Relaxed structures: CsRbCdNiF6

In CsRbCdNiF6, the spins of the Ni atoms were started parallel, alternating in sign from one plane of Ni to the next, or absent. The atoms, the lattice and the sizes of the moments relaxed in each state.

CsRbCdNiF6 (F-43m), spins ferromagnetic, relaxed in r2SCAN:
{"group": "F-43m", "cell": {"a": 8.552}, "sites": [["Cd", "4a", 0, 0, 0], ["Cs", "4d", 0.25, 0.25, 0.75], ["F", "24f", 0, 0, 0.2625], ["Ni", "4b", 0, 0, 0.5], ["Rb", "4c", 0.25, 0.25, 0.25]]}

CsRbCdNiF6 (F-43m), spins ferromagnetic, relaxed in PBEsol:
{"group": "F-43m", "cell": {"a": 8.518}, "sites": [["Cd", "4a", 0, 0, 0], ["Cs", "4d", 0.25, 0.25, 0.75], ["F", "24f", 0, 0, 0.2627], ["Ni", "4b", 0, 0, 0.5], ["Rb", "4c", 0.25, 0.25, 0.25]]}

CsRbCdNiF6 (started in F-43m), spins alternating (001) planes, relaxed in r2SCAN:
{"group": "I-4m2", "cell": {"a": 6.048, "c": 8.549}, "sites": [["Cd", "2a", 0, 0, 0], ["Cs", "2c", 0, 0.5, 0.25], ["F", "4e", 0, 0, 0.2625], ["F", "8g", 0.2375, 0.2375, 0.5], ["Ni", "2b", 0, 0, 0.5], ["Rb", "2d", 0, 0.5, 0.75]]}

CsRbCdNiF6 (started in F-43m), spins alternating (001) planes, relaxed in PBEsol:
{"group": "I-4m2", "cell": {"a": 6.025, "c": 8.51}, "sites": [["Cd", "2a", 0, 0, 0], ["Cs", "2c", 0, 0.5, 0.25], ["F", "4e", 0, 0, 0.2627], ["F", "8g", 0.2372, 0.2372, 0.5], ["Ni", "2b", 0, 0, 0.5], ["Rb", "2d", 0, 0.5, 0.75]]}

CsRbCdNiF6 (F-43m), spins alternating (111) planes, relaxed in r2SCAN:
{"group": "F-43m", "cell": {"a": 8.552}, "sites": [["Cd", "4b", 0, 0, 0.5], ["Cs", "4d", 0.25, 0.25, 0.75], ["F", "24f", 0, 0, 0.2375], ["Ni", "4a", 0, 0, 0], ["Rb", "4c", 0.25, 0.25, 0.25]]}

CsRbCdNiF6 (started in F-43m), spins alternating (111) planes, relaxed in PBEsol:
{"group": "R3m", "cell": {"a": 6.023, "c": 14.749}, "sites": [["Cd", "3a", 0, 0, 0], ["Cs", "3a", 0, 0, 0.25], ["F", "9b", 0.0172, 0.5086, 0.2458], ["F", "9b", 0.1752, 0.3505, 0.0875], ["Ni", "3a", 0, 0, 0.5], ["Rb", "3a", 0, 0, 0.75]]}

CsRbCdNiF6 (F-43m), no spin, relaxed in r2SCAN:
{"group": "F-43m", "cell": {"a": 8.533}, "sites": [["Cd", "4a", 0, 0, 0], ["Cs", "4d", 0.25, 0.25, 0.75], ["F", "24f", 0, 0, 0.2639], ["Ni", "4b", 0, 0, 0.5], ["Rb", "4c", 0.25, 0.25, 0.25]]}

CsRbCdNiF6 (F-43m), no spin, relaxed in PBEsol:
{"group": "F-43m", "cell": {"a": 8.501}, "sites": [["Cd", "4a", 0, 0, 0], ["Cs", "4d", 0.25, 0.25, 0.75], ["F", "24f", 0, 0, 0.2643], ["Ni", "4b", 0, 0, 0.5], ["Rb", "4c", 0.25, 0.25, 0.25]]}
